Relaxed structures: SnO2

One point defect at a time was put into SnO2: O vacancy; Sn vacancy; F interstitial. The perfect cell has 24 atoms. Its lattice was held, and the atoms relaxed.

A neutral F interstitial in SnO2 (P42/mnm), 24-atom cell, spin-polarized, relaxed in PBEsol (VASP):
{"group": "C2/m", "cell": {"a": 9.546, "b": 12.866, "c": 6.75, "beta": 135.0}, "sites": [["F", "2b", 0, 0.5, 0], ["O", "4i", 0.1962, 0, 0.7571], ["O", "4i", 0.2498, 0, 0.1939], ["O", "8j", 0.054, 0.3724, 0.3273], ["O", "8j", 0.0605, 0.1251, 0.3009], ["O", "8j", 0.2425, 0.2548, 0.186], ["Sn", "4f", 0.25, 0.25, 0.5], ["Sn", "4i", 0.2425, 0.5, 0.491], ["Sn", "8j", 0.2464, 0.1261, 0.0055]]}
